Li2Mg2BiAs (Pmm2)

Li2Mg2BiAs was built from LiMgSb (P4/nmm; itself made from MgAgSb by substitution) by replacing Sb by As, then making a 3 + 3 superlattice of As and Bi (100) planes (on the ordered crystal's own axes).

The DFT code relaxed the cell in PBEsol, with the DFT code's soft PAW datasets, plane waves to 420 eV, Gaussian smearing of 0.1 eV. A copy was also relaxed with the machine-learned potential PET-OMat-S.

Computing times, on virtual CPUs of a shared Intel Xeon (Granite Rapids) server
Method | k-points | One run
PBEsol | 8×5×3 | 5.1 min on 1 CPU
r2SCAN+rVV10 | 8×5×3 | 3.1 min on 4 CPUs
PET-OMat-S | n/a | under 1 s on 1 CPU
One run is the wall time to compute the 18-atom cell from scratch, at fixed geometry with those k-points, plus any analysis of its bands, orbitals and charges, which differs between methods.

The density of states is a broadened average over interpolated bands, and can be 20% or more from the value at the Fermi level itself.

Orthorhombic, Pmm2 (No. 25), with a = 4.053 Å, b = 12.540 Å, c = 7.047 Å
Li 2g (0, 0.1816, 0.981), 1b (0, 1/2, 0.001), 1c (1/2, 0, 0.007), 2h (1/2, 0.3482, 0.994)
Mg 2h (1/2, 0.1904, 0.664), 1d (1/2, 1/2, 0.649), 1a (0, 0, 0.335), 2g (0, 0.3534, 0.363)
Bi 2h (1/2, 0.1767, 0.255), 1a (0, 0, 0.740)
As 1d (1/2, 1/2, 0.260), 2g (0, 0.3444, 0.747)

Method | Formation energy (eV/atom) | Volume per atom (Å³) | Bulk modulus (GPa) | Density of states within 0.4 eV of E_F (states/eV per atom)
PBEsol | −0.524 | 19.90 | n/a | 0.14
PET-OMat-S | −0.498 | 20.45 | 42 | n/a

It has no band gap in PBEsol, and the states at the Fermi level are mainly Mg s and Bi p.

At 0 K, PET-OMat-S finds no imaginary vibration in a supercell of 36 atoms.